Relaxed structures: TiAl

In TiAl, every Ti atom was replaced by Ni or Ag. Each began in the structure of TiAl, and the atoms and the lattice relaxed within its symmetry.

TiAl (P-3m1), relaxed in PBEsol (GPAW):
{"group": "P-3m1", "cell": {"a": 2.922, "c": 8.882}, "sites": [["Al", "2d", "1/3", "2/3", 0.3757], ["Ti", "2d", "1/3", "2/3", 0.8764]]}

TiAl (P-3m1), relaxed in rev-vdW-DF2 (VASP):
{"group": "P-3m1", "cell": {"a": 2.94, "c": 8.904}, "sites": [["Al", "2d", "1/3", "2/3", 0.376], ["Ti", "2d", "1/3", "2/3", 0.8765]]}

TiAl (P-3m1), relaxed in r2SCAN+rVV10 (VASP):
{"group": "P-3m1", "cell": {"a": 2.932, "c": 8.891}, "sites": [["Al", "2d", "1/3", "2/3", 0.3772], ["Ti", "2d", "1/3", "2/3", 0.8755]]}

NiAl (P-3m1), relaxed in PBEsol (GPAW):
{"group": "P-3m1", "cell": {"a": 2.719, "c": 7.904}, "sites": [["Al", "2d", "1/3", "2/3", 0.3524], ["Ni", "2d", "1/3", "2/3", 0.8782]]}

NiAl (P-3m1), relaxed in rev-vdW-DF2 (VASP):
{"group": "P-3m1", "cell": {"a": 2.741, "c": 7.911}, "sites": [["Al", "2d", "1/3", "2/3", 0.3526], ["Ni", "2d", "1/3", "2/3", 0.8774]]}

NiAl (P-3m1), relaxed in r2SCAN+rVV10 (VASP):
{"group": "P-3m1", "cell": {"a": 2.707, "c": 7.881}, "sites": [["Al", "2d", "1/3", "2/3", 0.3533], ["Ni", "2d", "1/3", "2/3", 0.8777]]}

AgAl (P-3m1), relaxed in PBEsol (GPAW):
{"group": "P-3m1", "cell": {"a": 2.906, "c": 8.941}, "sites": [["Ag", "2d", "1/3", "2/3", 0.8674], ["Al", "2d", "1/3", "2/3", 0.3748]]}

AgAl (P-3m1), relaxed in rev-vdW-DF2 (VASP):
{"group": "P-3m1", "cell": {"a": 2.933, "c": 9.002}, "sites": [["Ag", "2d", "1/3", "2/3", 0.8673], ["Al", "2d", "1/3", "2/3", 0.3751]]}

AgAl (P-3m1), relaxed in r2SCAN+rVV10 (VASP):
{"group": "P-3m1", "cell": {"a": 2.893, "c": 9.015}, "sites": [["Ag", "2d", "1/3", "2/3", 0.8667], ["Al", "2d", "1/3", "2/3", 0.3767]]}

NiAl (P-3m1), held on the lattice of TiAl, relaxed in PBEsol (GPAW):
{"group": "P-3m1", "cell": {"a": 2.922, "c": 8.882}, "sites": [["Al", "2d", "1/3", "2/3", 0.3121], ["Ni", "2d", "1/3", "2/3", 0.89]]}

NiAl (P-3m1), held on the lattice of TiAl, relaxed in rev-vdW-DF2 (VASP):
{"group": "P-3m1", "cell": {"a": 2.94, "c": 8.904}, "sites": [["Al", "2d", "1/3", "2/3", 0.3124], ["Ni", "2d", "1/3", "2/3", 0.8888]]}

NiAl (P-3m1), held on the lattice of TiAl, relaxed in r2SCAN+rVV10 (VASP):
{"group": "P-3m1", "cell": {"a": 2.932, "c": 8.892}, "sites": [["Al", "2d", "1/3", "2/3", 0.3067], ["Ni", "2d", "1/3", "2/3", 0.8915]]}
